Relaxed structures: SrZrO3

In SrZrO3, one O atom in 24 (site 2 of 2) was replaced by P, S or Se. All runs used one cell of 40 atoms, in which the atoms and the lattice relaxed.

P substituting for O (site 2 of 2) in SrZrO3 (Pnma), 1 in 24, spin-polarized, relaxed in HSE06:
40
Lattice="-5.8517 0.0076 -5.8133 6.0245 -0.0027 -5.9882 0.0935 -8.1364 -5.8971" pbc="T T T"
Sr 0.317 -6.051 -14.853
O 0.153 -6.086 -12.305
Zr 0.204 -8.05 -11.836
Sr -2.728 -6.165 -11.804
Sr 3.219 -6.001 -11.767
Zr 0.153 -0.043 -11.789
Zr -0.025 -4.071 -11.583
O -0.04 -2.054 -11.217
O -4.008 -4.366 -10.561
O -4.196 -7.869 -10.371
O 1.74 -7.861 -10.446
O 4.703 -7.752 -10.297
O 1.65 -4.437 -10.304
O 4.694 -4.273 -10.297
O -1.247 -7.896 -10.224
O -1.164 -4.846 -10.116
O -2.52 -2.054 -9.392
O 3.178 -2.02 -9.227
Zr -2.628 -4.074 -8.992
Zr -2.874 -8.047 -8.786
Sr 0.393 -6.186 -8.781
Zr 3.078 -4.072 -8.843
Zr -2.79 -0.041 -8.849
Sr 0.087 -1.98 -8.712
O 3.055 -6.144 -8.499
O -3.046 -6.065 -8.325
O 1.455 -3.761 -7.535
O 1.488 -0.29 -7.499
O -1.34 -3.759 -7.353
P -4.489 -3.586 -7.441
O 4.457 -0.268 -7.364
O -1.48 -0.317 -7.258
O 4.197 -3.889 -7.074
O 0.047 -6.122 -6.259
Sr 2.913 -1.987 -6.059
Zr 0.151 -4.071 -5.93
Sr -2.668 -1.981 -5.778
O 0.114 -2.009 -5.542
Sr -0.264 -1.788 -3.092
O 1.388 -0.301 -1.614

P substituting for O (site 2 of 2) in SrZrO3 (Pnma), 1 in 24, spin-polarized, relaxed in PBEsol:
40
Lattice="-5.8335 0.0062 -5.7875 5.9984 0.0024 -5.9541 0.085 -8.1131 -5.8646" pbc="T T T"
Sr 0.316 -6.034 -14.768
O 0.064 -6.071 -12.261
Zr 0.184 -8.028 -11.761
Sr -2.68 -6.148 -11.739
Sr 3.229 -5.988 -11.696
Zr 0.149 -0.036 -11.73
Zr -0.029 -4.057 -11.521
O 0.022 -2.042 -11.147
O -3.981 -4.368 -10.535
O -4.149 -7.807 -10.361
O 1.766 -7.796 -10.429
O 1.659 -4.461 -10.274
O 4.714 -7.731 -10.209
O 4.686 -4.251 -10.221
O -1.218 -7.86 -10.129
O -1.147 -4.862 -10.042
O -2.504 -2.043 -9.385
O 3.139 -2.002 -9.195
Zr -2.623 -4.051 -8.956
Zr 3.059 -4.057 -8.795
Zr -2.786 -0.046 -8.804
Zr -2.875 -8.016 -8.74
Sr 0.41 -6.178 -8.739
Sr 0.06 -1.965 -8.659
O 3.051 -6.125 -8.433
O -3.057 -6.033 -8.255
O 1.423 -3.74 -7.515
O 1.445 -0.279 -7.488
P -4.487 -3.612 -7.42
O -1.363 -3.696 -7.298
O 4.402 -0.288 -7.292
O -1.51 -0.351 -7.191
O 4.166 -3.831 -7.024
O -0.012 -6.099 -6.247
Sr 2.853 -1.971 -6.037
Zr 0.138 -4.056 -5.894
Sr -2.714 -1.992 -5.758
O 0.142 -1.998 -5.482
Sr -0.3 -1.815 -3.052
O 1.353 -0.306 -1.644

P substituting for O (site 2 of 2) in SrZrO3 (Pnma), 1 in 24, spin-polarized, relaxed in r2SCAN:
40
Lattice="-5.8624 0.0089 -5.8255 6.0328 -0.0024 -5.998 0.0929 -8.157 -5.907" pbc="T T T"
Sr 0.317 -6.071 -14.879
O 0.117 -6.102 -12.334
Zr 0.201 -8.07 -11.853
Sr -2.71 -6.182 -11.824
Sr 3.241 -6.024 -11.784
Zr 0.152 -0.041 -11.811
Zr -0.023 -4.079 -11.605
O -0.018 -2.055 -11.232
O -4.005 -4.384 -10.594
O 1.758 -7.864 -10.479
O -4.187 -7.872 -10.409
O 4.723 -7.777 -10.302
O 1.665 -4.463 -10.337
O 4.711 -4.275 -10.303
O -1.237 -7.909 -10.227
O -1.157 -4.862 -10.124
O -2.521 -2.056 -9.424
O 3.166 -2.021 -9.247
Zr -2.634 -4.079 -9.01
Zr 3.083 -4.082 -8.857
Zr -2.796 -0.043 -8.865
Zr -2.881 -8.062 -8.802
Sr 0.4 -6.204 -8.797
Sr 0.079 -1.984 -8.725
O 3.074 -6.16 -8.51
O -3.051 -6.075 -8.331
O 1.444 -3.777 -7.56
P -4.508 -3.607 -7.468
O 1.474 -0.282 -7.525
O -1.355 -3.748 -7.354
O 4.448 -0.278 -7.364
O -1.497 -0.332 -7.259
O 4.195 -3.881 -7.078
O 0.02 -6.136 -6.274
Sr 2.9 -1.987 -6.071
Zr 0.149 -4.08 -5.937
Sr -2.699 -1.991 -5.789
O 0.133 -2.012 -5.544
Sr -0.28 -1.802 -3.092
O 1.378 -0.301 -1.632

S substituting for O (site 2 of 2) in SrZrO3 (Pnma), 1 in 24, relaxed in HSE06:
40
Lattice="-5.8236 0.0146 -5.7728 5.9979 -0.0098 -5.949 0.1043 -8.1794 -5.8575" pbc="T T T"
O -1.075 -7.813 -15.952
Sr 0.356 -6.12 -14.7
O 0.022 -6.136 -12.149
Zr 0.187 -8.119 -11.741
Sr -2.66 -6.195 -11.722
Sr 3.281 -6.058 -11.723
Zr 0.149 -0.033 -11.702
Zr 0.034 -4.088 -11.538
O 0.138 -2.052 -11.152
O -3.953 -4.393 -10.492
O -4.101 -7.878 -10.362
O 1.793 -7.888 -10.429
O 1.79 -4.441 -10.398
O -1.174 -7.94 -10.098
O 4.765 -4.311 -10.146
O -1.029 -4.656 -9.944
O -2.514 -2.055 -9.311
O 3.142 -2.046 -9.18
Zr -2.627 -4.101 -8.895
Zr 3.087 -4.104 -8.8
Zr -2.786 -0.041 -8.788
Zr -2.844 -8.11 -8.736
Sr 0.416 -6.225 -8.732
Sr 0.034 -2.006 -8.653
O 3.06 -6.172 -8.45
O -2.896 -6.122 -8.324
O 1.39 -3.849 -7.548
S -4.563 -3.646 -7.512
O 1.419 -0.233 -7.509
O 4.388 -0.321 -7.256
O -1.484 -3.758 -7.157
O -1.536 -0.348 -7.154
O 4.199 -3.865 -7.023
O -0.007 -6.145 -6.223
Sr 2.852 -2.01 -6.001
Zr 0.129 -4.095 -5.863
Sr -2.907 -2.004 -5.781
O 0.208 -2.029 -5.513
Sr -0.28 -1.811 -3.057
O 1.345 -0.263 -1.644

S substituting for O (site 2 of 2) in SrZrO3 (Pnma), 1 in 24, relaxed in PBEsol:
40
Lattice="-5.812 0.0156 -5.7515 5.9758 -0.0115 -5.9169 0.1009 -8.1538 -5.8313" pbc="T T T"
O -1.063 -7.78 -15.865
Sr 0.367 -6.098 -14.636
O -0.003 -6.112 -12.129
Zr 0.176 -8.09 -11.685
Sr -2.634 -6.169 -11.663
Sr 3.275 -6.048 -11.659
Zr 0.138 -0.032 -11.649
Zr 0.028 -4.074 -11.486
O 0.171 -2.046 -11.081
O -3.948 -4.396 -10.453
O 1.804 -7.839 -10.402
O 1.782 -4.456 -10.356
O -4.073 -7.825 -10.342
O 4.754 -4.308 -10.085
O -1.155 -7.892 -10.033
O -1.033 -4.691 -9.901
O -2.501 -2.05 -9.299
O 3.124 -2.038 -9.158
Zr -2.623 -4.087 -8.858
Zr 3.072 -4.092 -8.756
Zr -2.842 -8.079 -8.699
Sr 0.429 -6.211 -8.695
Zr -2.787 -0.045 -8.748
Sr 0.013 -1.996 -8.602
O 3.046 -6.156 -8.39
O -2.907 -6.097 -8.258
O 1.372 -3.823 -7.52
S -4.562 -3.629 -7.493
O 1.393 -0.244 -7.489
O 4.352 -0.345 -7.203
O -1.495 -3.713 -7.12
O -1.555 -0.371 -7.103
O 4.174 -3.83 -6.979
O -0.033 -6.125 -6.218
Sr 2.81 -2.002 -5.979
Zr 0.119 -4.081 -5.833
Sr -2.941 -1.996 -5.761
O 0.218 -2.019 -5.466
Sr -0.304 -1.815 -3.036
O 1.324 -0.28 -1.657

S substituting for O (site 2 of 2) in SrZrO3 (Pnma), 1 in 24, relaxed in r2SCAN:
40
Lattice="-5.8368 0.0154 -5.7882 6.0092 -0.0111 -5.9626 0.1048 -8.199 -5.8723" pbc="T T T"
O -1.074 -7.83 -15.99
Sr 0.358 -6.137 -14.74
O 0.013 -6.15 -12.192
Zr 0.186 -8.136 -11.77
Sr -2.657 -6.206 -11.747
Sr 3.289 -6.081 -11.748
Zr 0.147 -0.033 -11.731
Zr 0.034 -4.097 -11.568
O 0.149 -2.057 -11.172
O 1.802 -7.897 -10.461
O -3.962 -4.41 -10.521
O -4.104 -7.884 -10.394
O 1.791 -4.466 -10.423
O 4.776 -4.321 -10.168
O -1.172 -7.952 -10.119
O -1.036 -4.683 -9.974
O -2.516 -2.06 -9.347
O 3.138 -2.05 -9.207
Zr -2.633 -4.108 -8.918
Zr -2.851 -8.125 -8.758
Sr 0.417 -6.241 -8.754
Zr 3.092 -4.115 -8.82
Zr -2.794 -0.043 -8.808
Sr 0.032 -2.011 -8.671
O 3.075 -6.189 -8.465
O -2.899 -6.135 -8.335
O 1.389 -3.859 -7.569
S -4.572 -3.656 -7.533
O 1.417 -0.233 -7.531
O 4.391 -0.332 -7.269
O -1.487 -3.752 -7.176
O -1.545 -0.359 -7.167
O 4.205 -3.864 -7.038
O -0.017 -6.16 -6.244
Sr 2.849 -2.012 -6.018
Zr 0.127 -4.104 -5.877
Sr -2.921 -2.006 -5.792
O 0.214 -2.033 -5.52
Sr -0.288 -1.821 -3.061
O 1.344 -0.269 -1.655

Se substituting for O (site 2 of 2) in SrZrO3 (Pnma), 1 in 24, relaxed in HSE06:
40
Lattice="-5.8295 0.02 -5.7884 6.0395 -0.0091 -6.0005 0.1254 -8.1712 -5.8867" pbc="T T T"
Sr 0.381 -6.104 -14.808
O 0.083 -6.127 -12.24
Zr 0.242 -8.086 -11.826
Sr -2.655 -6.203 -11.792
Sr 3.324 -6.022 -11.787
Zr 0.187 -0.043 -11.774
Zr 0.033 -4.088 -11.557
O 0.035 -2.053 -11.18
O -3.936 -4.388 -10.537
O 1.767 -7.911 -10.428
O 1.769 -4.449 -10.391
O -4.15 -7.877 -10.346
O 4.739 -7.795 -10.294
O 4.775 -4.29 -10.254
O -1.217 -7.944 -10.217
O -1.041 -4.769 -10.025
O -2.463 -2.059 -9.374
O 3.19 -2.042 -9.221
Zr -2.575 -4.105 -8.962
Zr -2.834 -8.084 -8.769
Zr 3.135 -4.096 -8.847
Zr -2.753 -0.039 -8.844
Sr 0.469 -6.211 -8.748
Sr 0.095 -1.996 -8.685
O 3.121 -6.17 -8.517
O -2.903 -6.112 -8.343
O 1.438 -3.849 -7.573
Se -4.537 -3.553 -7.505
O 1.487 -0.242 -7.513
O 4.465 -0.306 -7.359
O -1.408 -3.77 -7.247
O -1.476 -0.343 -7.24
O 4.211 -3.907 -7.048
O 0.017 -6.141 -6.232
Sr 2.934 -2 -6.051
Zr 0.174 -4.094 -5.904
Sr -2.711 -1.981 -5.771
O 0.173 -2.026 -5.566
Sr -0.26 -1.714 -3.126
O 1.381 -0.217 -1.61

Se substituting for O (site 2 of 2) in SrZrO3 (Pnma), 1 in 24, relaxed in PBEsol:
40
Lattice="-5.8166 0.0219 -5.767 6.0122 -0.0112 -5.9644 0.121 -8.1471 -5.858" pbc="T T T"
Sr 0.389 -6.085 -14.735
O 0.044 -6.102 -12.215
Zr 0.226 -8.056 -11.762
Sr -2.627 -6.179 -11.731
Sr 3.312 -6.022 -11.712
Zr 0.173 -0.043 -11.716
Zr 0.025 -4.072 -11.497
O 0.073 -2.044 -11.102
O -3.931 -4.394 -10.496
O 1.796 -7.851 -10.418
O -4.104 -7.821 -10.341
O 1.761 -4.466 -10.347
O 4.749 -7.768 -10.213
O 4.76 -4.28 -10.186
O -1.186 -7.897 -10.138
O -1.045 -4.804 -9.978
O -2.454 -2.053 -9.361
O 3.162 -2.033 -9.193
Zr -2.57 -4.091 -8.923
Zr 3.115 -4.086 -8.797
Zr -2.757 -0.046 -8.801
Zr -2.833 -8.051 -8.729
Sr 0.478 -6.204 -8.711
Sr 0.068 -1.986 -8.627
O 3.106 -6.156 -8.454
O -2.909 -6.086 -8.273
O 1.416 -3.825 -7.542
Se -4.536 -3.543 -7.487
O 1.446 -0.245 -7.503
O 4.414 -0.333 -7.293
O -1.421 -3.718 -7.208
O -1.506 -0.365 -7.179
O 4.181 -3.868 -6.998
O -0.017 -6.123 -6.226
Sr 2.876 -1.992 -6.026
Zr 0.161 -4.083 -5.869
Sr -2.751 -1.978 -5.747
O 0.191 -2.013 -5.517
Sr -0.299 -1.732 -3.1
O 1.351 -0.236 -1.638

Se substituting for O (site 2 of 2) in SrZrO3 (Pnma), 1 in 24, relaxed in r2SCAN:
40
Lattice="-5.8414 0.0212 -5.8028 6.0481 -0.0106 -6.0117 0.1256 -8.1908 -5.8996" pbc="T T T"
Sr 0.378 -6.123 -14.84
O 0.066 -6.139 -12.279
Zr 0.239 -8.102 -11.848
Sr -2.652 -6.215 -11.815
Sr 3.327 -6.052 -11.804
Zr 0.183 -0.044 -11.798
Zr 0.032 -4.095 -11.583
O 0.053 -2.056 -11.194
O -3.944 -4.406 -10.564
O 1.788 -7.91 -10.468
O -4.141 -7.881 -10.386
O 1.771 -4.474 -10.415
O 4.76 -7.815 -10.308
O 4.785 -4.295 -10.271
O -1.206 -7.955 -10.228
O -1.047 -4.795 -10.051
O -2.465 -2.062 -9.409
O 3.181 -2.046 -9.245
Zr -2.58 -4.112 -8.982
Zr 3.137 -4.108 -8.864
Zr -2.763 -0.044 -8.86
Zr -2.84 -8.098 -8.788
Sr 0.467 -6.232 -8.77
Sr 0.09 -2.001 -8.698
O 3.138 -6.187 -8.531
O -2.899 -6.124 -8.35
O 1.436 -3.861 -7.591
Se -4.547 -3.569 -7.526
O 1.478 -0.237 -7.54
O 4.462 -0.319 -7.365
O -1.412 -3.757 -7.264
O -1.489 -0.355 -7.247
O 4.214 -3.902 -7.059
O 0.003 -6.156 -6.253
Sr 2.92 -2.002 -6.067
Zr 0.17 -4.104 -5.915
Sr -2.738 -1.983 -5.78
O 0.189 -2.027 -5.57
Sr -0.276 -1.734 -3.127
O 1.378 -0.225 -1.629
